Relaxed structures: In4As3Sb

One point defect at a time was put into In4As3Sb: In vacancy (next to 3 As and 1 Sb); F interstitial; Li interstitial. The perfect cell has 32 atoms. Its lattice was held, and the atoms relaxed.

In4As3Sb (Pmm2), relaxed in r2SCAN+D4:
{"group": "Pmm2", "cell": {"a": 4.383, "b": 8.786, "c": 6.191}, "sites": [["As", "1c", 0.5, 0, 0.4999], ["As", "2g", 0, 0.2421, 0.9993], ["In", "1a", 0, 0, 0.7415], ["In", "1b", 0, 0.5, 0.7778], ["In", "2h", 0.5, 0.2376, 0.2418], ["Sb", "1d", 0.5, 0.5, 0.4987]]}

A neutral In vacancy (next to 3 As and 1 Sb) in In4As3Sb (Pmm2), 32-atom cell, relaxed in r2SCAN:
31
Lattice="-8.7953 0 6.2134 8.7953 0 6.2134 0 8.818 -6.2134" pbc="T T T"
As -2.208 8.791 -3.095
In -0.006 8.712 -1.537
In 4.404 8.712 -1.537
In -0.008 4.494 -1.308
As 0.021 2.15 0.001
As -4.399 6.669 -0.019
As 0.214 6.666 0.19
As 4.183 6.666 0.19
In -2.129 6.714 1.424
In 6.527 6.714 1.424
In -2.21 2.094 1.493
In -6.596 6.724 1.516
In 2.199 2.234 1.591
Sb 2.199 4.837 2.817
As 2.199 8.513 2.965
As 2.199 0.032 3.138
Sb -6.596 4.366 3.122
Sb -2.191 4.424 3.117
Sb 6.589 4.424 3.117
As -2.19 8.791 3.118
In -4.49 0 4.555
In 0.138 4.412 4.739
In 4.26 4.412 4.739
In -4.39 4.494 4.905
As -4.419 2.15 6.214
As 0.035 2.136 6.188
As 4.363 2.136 6.188
As 0.001 6.669 6.194
In -2.188 2.094 7.706
In 2.199 1.956 7.775
In 0.092 0 10.769

A neutral In vacancy (next to 3 As and 1 Sb) in In4As3Sb (Pmm2), 32-atom cell, relaxed in PBEsol:
31
Lattice="-8.7621 0 6.1806 8.7621 0 6.1806 0 8.7864 -6.1806" pbc="T T T"
As -2.194 8.755 -3.072
In -4.483 8.778 -1.66
In 0.003 8.67 -1.512
In 4.378 8.67 -1.512
In -0.002 4.487 -1.289
As 0.027 2.139 -0.003
As -4.375 6.64 -0.022
As 0.271 6.635 0.239
As 4.11 6.635 0.239
In -2.106 6.686 1.417
In 6.487 6.686 1.417
In -2.201 2.089 1.485
In -6.572 6.701 1.507
In 2.191 2.254 1.593
Sb 2.191 4.91 2.731
As 2.191 8.414 2.91
As 2.191 0.04 3.124
Sb -6.572 4.341 3.104
Sb -2.184 4.41 3.109
Sb 6.565 4.41 3.109
As -2.187 8.755 3.108
In 0.102 8.778 4.521
In 0.164 4.402 4.69
In 4.217 4.402 4.69
In -4.379 4.487 4.892
As 0.041 2.135 6.149
As 4.341 2.135 6.149
As -4.408 2.139 6.177
As -0.006 6.64 6.158
In 2.191 1.931 7.738
In -2.18 2.089 7.665

A neutral In vacancy (next to 3 As and 1 Sb) in In4As3Sb (Pmm2), 32-atom cell, relaxed in r2SCAN+D4:
31
Lattice="-8.7651 0 6.1913 8.7651 0 6.1913 0 8.7863 -6.1913" pbc="T T T"
As -2.199 8.758 -3.082
In -4.477 8.784 -1.656
In -0.004 8.677 -1.528
In 4.386 8.677 -1.528
In -0.006 4.481 -1.299
As 0.023 2.14 0
As -4.381 6.645 -0.019
As 0.231 6.642 0.202
As 4.152 6.642 0.202
In -2.117 6.689 1.419
In 6.499 6.689 1.419
In -2.202 2.086 1.487
In -6.574 6.701 1.51
In 2.191 2.233 1.588
Sb 2.191 4.84 2.79
As 2.191 8.465 2.943
As 2.191 0.035 3.127
Sb -6.574 4.347 3.11
Sb -2.185 4.408 3.108
Sb 6.567 4.408 3.108
As -2.184 8.758 3.109
In 0.095 8.784 4.536
In 0.144 4.398 4.718
In 4.239 4.398 4.718
In -4.377 4.481 4.893
As -4.405 2.14 6.191
As 0.036 2.13 6.163
As 4.347 2.13 6.163
As -0.002 6.645 6.172
In 2.191 1.944 7.747
In -2.18 2.086 7.678

A neutral F interstitial in In4As3Sb (Pmm2), 32-atom cell, relaxed in r2SCAN:
{"group": "Fmm2", "cell": {"a": 17.591, "b": 17.636, "c": 12.427}, "sites": [["As", "8b", 0.25, 0.25, 0.1253], ["As", "8c", 0, 0.2475, 0.1269], ["As", "16e", 0.1257, 0.1294, 0.8757], ["As", "16e", 0.1271, 0.1314, 0.3744], ["F", "4a", 0, 0, 0.3753], ["In", "8c", 0, 0.1251, 0.2584], ["In", "8c", 0, 0.134, 0.757], ["In", "8d", 0.1129, 0, 0.4767], ["In", "8d", 0.1277, 0, 0.985], ["In", "16e", 0.1249, 0.2496, 0.0057], ["In", "16e", 0.2493, 0.1301, 0.7521], ["Sb", "4a", 0, 0, 0.1183], ["Sb", "4a", 0, 0, 0.6372], ["Sb", "8d", 0.2443, 0, 0.6204]]}

A neutral F interstitial in In4As3Sb (Pmm2), 32-atom cell, relaxed in PBEsol:
{"group": "Fmm2", "cell": {"a": 17.524, "b": 17.573, "c": 12.361}, "sites": [["As", "8b", 0.25, 0.25, 0.1252], ["As", "8c", 0, 0.2475, 0.1269], ["As", "16e", 0.1256, 0.1293, 0.8756], ["As", "16e", 0.1272, 0.1313, 0.3745], ["F", "4a", 0, 0, 0.374], ["In", "8c", 0, 0.1253, 0.2583], ["In", "8c", 0, 0.134, 0.7569], ["In", "8d", 0.1135, 0, 0.4771], ["In", "8d", 0.1277, 0, 0.9848], ["In", "16e", 0.1249, 0.2494, 0.0057], ["In", "16e", 0.2492, 0.1301, 0.7522], ["Sb", "4a", 0, 0, 0.1186], ["Sb", "4a", 0, 0, 0.6369], ["Sb", "8d", 0.2444, 0, 0.6205]]}

A neutral F interstitial in In4As3Sb (Pmm2), 32-atom cell, relaxed in r2SCAN+D4:
{"group": "Fmm2", "cell": {"a": 17.53, "b": 17.573, "c": 12.383}, "sites": [["As", "8b", 0.25, 0.25, 0.1252], ["As", "8c", 0, 0.2475, 0.1269], ["As", "16e", 0.1257, 0.1294, 0.8756], ["As", "16e", 0.1271, 0.1315, 0.3744], ["F", "4a", 0, 0, 0.3749], ["In", "8c", 0, 0.1251, 0.2584], ["In", "8c", 0, 0.134, 0.757], ["In", "8d", 0.1131, 0, 0.4769], ["In", "8d", 0.1277, 0, 0.9847], ["In", "16e", 0.1249, 0.2496, 0.0058], ["In", "16e", 0.2494, 0.1301, 0.7521], ["Sb", "4a", 0, 0, 0.118], ["Sb", "4a", 0, 0, 0.6372], ["Sb", "8d", 0.2443, 0, 0.6204]]}

A neutral Li interstitial in In4As3Sb (Pmm2), 32-atom cell, relaxed in r2SCAN:
33
Lattice="-8.7953 0 6.2134 8.7953 0 6.2134 0 8.818 -6.2134" pbc="T T T"
As -2.23 8.79 -3.105
As 2.144 8.801 -3.069
In -0.056 8.794 -1.582
In 4.343 8.794 -1.582
In -0.058 4.389 -1.367
As -0.07 2.125 0.019
As -4.469 6.654 0.009
As -0.062 6.659 0.004
As 4.349 6.659 0.004
In 2.144 2.014 1.475
In -2.257 2.075 1.526
In -2.239 6.688 1.523
In 2.144 6.689 1.48
In 6.526 6.688 1.523
In -6.652 6.682 1.601
Sb 2.144 4.34 3.092
Sb -6.652 4.352 3.143
Sb -2.267 4.383 3.117
Sb 6.554 4.383 3.117
As -2.278 8.79 3.108
As 2.144 8.788 3.135
In -4.396 0.022 4.624
Li 2.144 6.663 4.696
In -0.078 4.344 4.834
In 4.365 4.344 4.834
In -4.45 4.389 4.846
As -4.438 2.125 6.233
As -0.061 2.095 6.236
As 4.348 2.095 6.236
As -0.039 6.654 6.222
In -2.251 2.075 7.74
In 2.144 2.078 7.713
In -0.112 0.022 10.838

A neutral Li interstitial in In4As3Sb (Pmm2), 32-atom cell, relaxed in PBEsol:
33
Lattice="-8.7621 0 6.1806 8.7621 0 6.1806 0 8.7864 -6.1806" pbc="T T T"
As -2.223 8.758 -3.087
As 2.135 8.768 -3.05
In -0.057 8.763 -1.573
In 4.328 8.763 -1.573
In -0.057 4.374 -1.36
As -0.072 2.118 0.018
As -4.447 6.63 0.014
As -0.058 6.635 0.004
As 4.329 6.635 0.004
In 2.135 1.999 1.461
In -2.25 2.068 1.52
In -2.224 6.663 1.518
In 2.135 6.666 1.48
In 6.495 6.663 1.518
In -6.627 6.657 1.589
Sb -6.627 4.336 3.124
Sb 2.135 4.317 3.068
Sb -2.258 4.366 3.102
Sb 6.529 4.366 3.102
As -2.268 8.758 3.094
As 2.135 8.765 3.117
In -4.385 0.017 4.602
Li 2.135 6.633 4.668
In -0.073 4.334 4.807
In 4.344 4.334 4.807
In -4.434 4.374 4.82
As -4.419 2.118 6.198
As -0.062 2.091 6.2
As 4.333 2.091 6.2
As -0.044 6.63 6.195
In -2.242 2.068 7.701
In 2.135 2.075 7.667
In -0.107 0.017 10.782

A neutral Li interstitial in In4As3Sb (Pmm2), 32-atom cell, relaxed in r2SCAN+D4:
33
Lattice="-8.7651 0 6.1913 8.7651 0 6.1913 0 8.7863 -6.1913" pbc="T T T"
As -2.222 8.758 -3.094
As 2.136 8.77 -3.057
In -0.056 8.763 -1.578
In 4.328 8.763 -1.578
In -0.058 4.373 -1.361
As -0.07 2.117 0.02
As -4.454 6.632 0.01
As -0.061 6.637 0.005
As 4.334 6.637 0.005
In 2.136 2.006 1.467
In -2.25 2.067 1.521
In -2.231 6.664 1.515
In 2.136 6.665 1.475
In 6.504 6.664 1.515
In -6.629 6.657 1.596
Sb -6.629 4.335 3.132
Sb 2.136 4.323 3.08
Sb -2.259 4.368 3.106
Sb 6.532 4.368 3.106
As -2.271 8.758 3.097
As 2.136 8.757 3.125
In -4.381 0.022 4.606
Li 2.136 6.637 4.678
In -0.077 4.329 4.818
In 4.35 4.329 4.818
In -4.435 4.373 4.831
As -4.422 2.117 6.211
As -0.061 2.086 6.214
As 4.333 2.086 6.214
As -0.039 6.632 6.202
In -2.243 2.067 7.712
In 2.136 2.07 7.685
In -0.111 0.022 10.797
